Relaxed structures: ZrNb3C3

Hydrostatic pressure was applied to ZrNb3C3. The atoms and the lattice relaxed at each pressure.

ZrNb3C3 (R3m), relaxed in N12 (VASP):
{"group": "R3m", "cell": {"a": 3.14, "c": 30.833}, "sites": [["C", "3a", 0, 0, 0.0835], ["C", "3a", 0, 0, 0.4994], ["C", "3a", 0, 0, 0.9978], ["Nb", "3a", 0, 0, 0.3752], ["Nb", "3a", 0, 0, 0.6281], ["Nb", "3a", 0, 0, 0.7922], ["Zr", "3a", 0, 0, 0.2086]]}

ZrNb3C3 (R3m), relaxed in HSE03 (our DFT code):
{"group": "R3m", "cell": {"a": 3.165, "c": 31.043}, "sites": [["C", "3a", 0, 0, 0.0027], ["C", "3a", 0, 0, 0.5006], ["C", "3a", 0, 0, 0.9164], ["Nb", "3a", 0, 0, 0.2078], ["Nb", "3a", 0, 0, 0.372], ["Nb", "3a", 0, 0, 0.6246], ["Zr", "3a", 0, 0, 0.7909]]}

ZrNb3C3 (R3m), relaxed in HSE06 (our DFT code):
{"group": "R3m", "cell": {"a": 3.166, "c": 30.986}, "sites": [["C", "3a", 0, 0, 0.0027], ["C", "3a", 0, 0, 0.5006], ["C", "3a", 0, 0, 0.9164], ["Nb", "3a", 0, 0, 0.208], ["Nb", "3a", 0, 0, 0.3719], ["Nb", "3a", 0, 0, 0.6244], ["Zr", "3a", 0, 0, 0.7909]]}

ZrNb3C3 (R3m), at 1.5 GPa, relaxed in r2SCAN (our DFT code):
{"group": "R3m", "cell": {"a": 3.171, "c": 31.166}, "sites": [["C", "3a", 0, 0, 0.0029], ["C", "3a", 0, 0, 0.5004], ["C", "3a", 0, 0, 0.9163], ["Nb", "3a", 0, 0, 0.2076], ["Nb", "3a", 0, 0, 0.3725], ["Nb", "3a", 0, 0, 0.6247], ["Zr", "3a", 0, 0, 0.7906]]}

ZrNb3C3 (R3m), at 1.5 GPa, relaxed in PBEsol (our DFT code):
{"group": "R3m", "cell": {"a": 3.142, "c": 30.97}, "sites": [["C", "3a", 0, 0, 0.0836], ["C", "3a", 0, 0, 0.4997], ["C", "3a", 0, 0, 0.9973], ["Nb", "3a", 0, 0, 0.3749], ["Nb", "3a", 0, 0, 0.6273], ["Nb", "3a", 0, 0, 0.7926], ["Zr", "3a", 0, 0, 0.2094]]}

ZrNb3C3 (R3m), at 1.5 GPa, relaxed in N12 (VASP):
{"group": "R3m", "cell": {"a": 3.132, "c": 30.782}, "sites": [["C", "3a", 0, 0, 0.0022], ["C", "3a", 0, 0, 0.5005], ["C", "3a", 0, 0, 0.9165], ["Nb", "3a", 0, 0, 0.2077], ["Nb", "3a", 0, 0, 0.372], ["Nb", "3a", 0, 0, 0.6248], ["Zr", "3a", 0, 0, 0.7912]]}

ZrNb3C3 (R3m), at 1.5 GPa, relaxed in HSE03 (our DFT code):
{"group": "R3m", "cell": {"a": 3.157, "c": 30.992}, "sites": [["C", "3a", 0, 0, 0.0027], ["C", "3a", 0, 0, 0.5005], ["C", "3a", 0, 0, 0.9164], ["Nb", "3a", 0, 0, 0.2078], ["Nb", "3a", 0, 0, 0.3722], ["Nb", "3a", 0, 0, 0.6246], ["Zr", "3a", 0, 0, 0.7908]]}

ZrNb3C3 (R3m), at 1.5 GPa, relaxed in HSE06 (our DFT code):
{"group": "R3m", "cell": {"a": 3.156, "c": 30.97}, "sites": [["C", "3a", 0, 0, 0.0836], ["C", "3a", 0, 0, 0.4994], ["C", "3a", 0, 0, 0.9973], ["Nb", "3a", 0, 0, 0.3754], ["Nb", "3a", 0, 0, 0.6278], ["Nb", "3a", 0, 0, 0.7922], ["Zr", "3a", 0, 0, 0.2093]]}

ZrNb3C3 (R3m), at 3 GPa, relaxed in r2SCAN (our DFT code):
{"group": "R3m", "cell": {"a": 3.164, "c": 31.112}, "sites": [["C", "3a", 0, 0, 0.0029], ["C", "3a", 0, 0, 0.5004], ["C", "3a", 0, 0, 0.9163], ["Nb", "3a", 0, 0, 0.2075], ["Nb", "3a", 0, 0, 0.3727], ["Nb", "3a", 0, 0, 0.6248], ["Zr", "3a", 0, 0, 0.7904]]}

ZrNb3C3 (R3m), at 3 GPa, relaxed in PBEsol (our DFT code):
{"group": "R3m", "cell": {"a": 3.135, "c": 30.914}, "sites": [["C", "3a", 0, 0, 0.0837], ["C", "3a", 0, 0, 0.4998], ["C", "3a", 0, 0, 0.9973], ["Nb", "3a", 0, 0, 0.3749], ["Nb", "3a", 0, 0, 0.6271], ["Nb", "3a", 0, 0, 0.7927], ["Zr", "3a", 0, 0, 0.2096]]}

ZrNb3C3 (R3m), at 3 GPa, relaxed in N12 (VASP):
{"group": "R3m", "cell": {"a": 3.125, "c": 30.731}, "sites": [["C", "3a", 0, 0, 0.0835], ["C", "3a", 0, 0, 0.4995], ["C", "3a", 0, 0, 0.9977], ["Nb", "3a", 0, 0, 0.3751], ["Nb", "3a", 0, 0, 0.6278], ["Nb", "3a", 0, 0, 0.7924], ["Zr", "3a", 0, 0, 0.2089]]}

ZrNb3C3 (R3m), at 3 GPa, relaxed in HSE03 (our DFT code):
{"group": "R3m", "cell": {"a": 3.15, "c": 30.947}, "sites": [["C", "3a", 0, 0, 0.0836], ["C", "3a", 0, 0, 0.4995], ["C", "3a", 0, 0, 0.9973], ["Nb", "3a", 0, 0, 0.3753], ["Nb", "3a", 0, 0, 0.6276], ["Nb", "3a", 0, 0, 0.7924], ["Zr", "3a", 0, 0, 0.2094]]}

ZrNb3C3 (R3m), at 3 GPa, relaxed in HSE06 (our DFT code):
{"group": "R3m", "cell": {"a": 3.148, "c": 30.936}, "sites": [["C", "3a", 0, 0, 0.0027], ["C", "3a", 0, 0, 0.5005], ["C", "3a", 0, 0, 0.9164], ["Nb", "3a", 0, 0, 0.2077], ["Nb", "3a", 0, 0, 0.3724], ["Nb", "3a", 0, 0, 0.6248], ["Zr", "3a", 0, 0, 0.7906]]}

ZrNb3C3 (R3m), at 4.5 GPa, relaxed in r2SCAN (our DFT code):
{"group": "R3m", "cell": {"a": 3.156, "c": 31.058}, "sites": [["C", "3a", 0, 0, 0.0837], ["C", "3a", 0, 0, 0.4997], ["C", "3a", 0, 0, 0.9971], ["Nb", "3a", 0, 0, 0.3751], ["Nb", "3a", 0, 0, 0.6271], ["Nb", "3a", 0, 0, 0.7926], ["Zr", "3a", 0, 0, 0.2097]]}

ZrNb3C3 (R3m), at 4.5 GPa, relaxed in PBEsol (our DFT code):
{"group": "R3m", "cell": {"a": 3.128, "c": 30.862}, "sites": [["C", "3a", 0, 0, 0.0028], ["C", "3a", 0, 0, 0.5002], ["C", "3a", 0, 0, 0.9163], ["Nb", "3a", 0, 0, 0.2072], ["Nb", "3a", 0, 0, 0.3731], ["Nb", "3a", 0, 0, 0.6252], ["Zr", "3a", 0, 0, 0.7903]]}

ZrNb3C3 (R3m), at 4.5 GPa, relaxed in N12 (VASP):
{"group": "R3m", "cell": {"a": 3.118, "c": 30.679}, "sites": [["C", "3a", 0, 0, 0.0836], ["C", "3a", 0, 0, 0.4996], ["C", "3a", 0, 0, 0.9977], ["Nb", "3a", 0, 0, 0.375], ["Nb", "3a", 0, 0, 0.6276], ["Nb", "3a", 0, 0, 0.7924], ["Zr", "3a", 0, 0, 0.2091]]}

ZrNb3C3 (R3m), at 4.5 GPa, relaxed in r2SCAN+SOC (our DFT code):
{"group": "R3m", "cell": {"a": 3.156, "c": 31.07}, "sites": [["C", "3a", 0, 0, 0.0029], ["C", "3a", 0, 0, 0.5003], ["C", "3a", 0, 0, 0.9163], ["Nb", "3a", 0, 0, 0.2074], ["Nb", "3a", 0, 0, 0.3729], ["Nb", "3a", 0, 0, 0.6249], ["Zr", "3a", 0, 0, 0.7903]]}

ZrNb3C3 (R3m), at 4.5 GPa, relaxed in HSE03 (our DFT code):
{"group": "R3m", "cell": {"a": 3.142, "c": 30.902}, "sites": [["C", "3a", 0, 0, 0.0836], ["C", "3a", 0, 0, 0.4996], ["C", "3a", 0, 0, 0.9973], ["Nb", "3a", 0, 0, 0.3752], ["Nb", "3a", 0, 0, 0.6274], ["Nb", "3a", 0, 0, 0.7924], ["Zr", "3a", 0, 0, 0.2095]]}

ZrNb3C3 (R3m), at 4.5 GPa, relaxed in HSE06 (our DFT code):
{"group": "R3m", "cell": {"a": 3.14, "c": 30.895}, "sites": [["C", "3a", 0, 0, 0.0837], ["C", "3a", 0, 0, 0.4995], ["C", "3a", 0, 0, 0.9973], ["Nb", "3a", 0, 0, 0.3752], ["Nb", "3a", 0, 0, 0.6274], ["Nb", "3a", 0, 0, 0.7924], ["Zr", "3a", 0, 0, 0.2095]]}
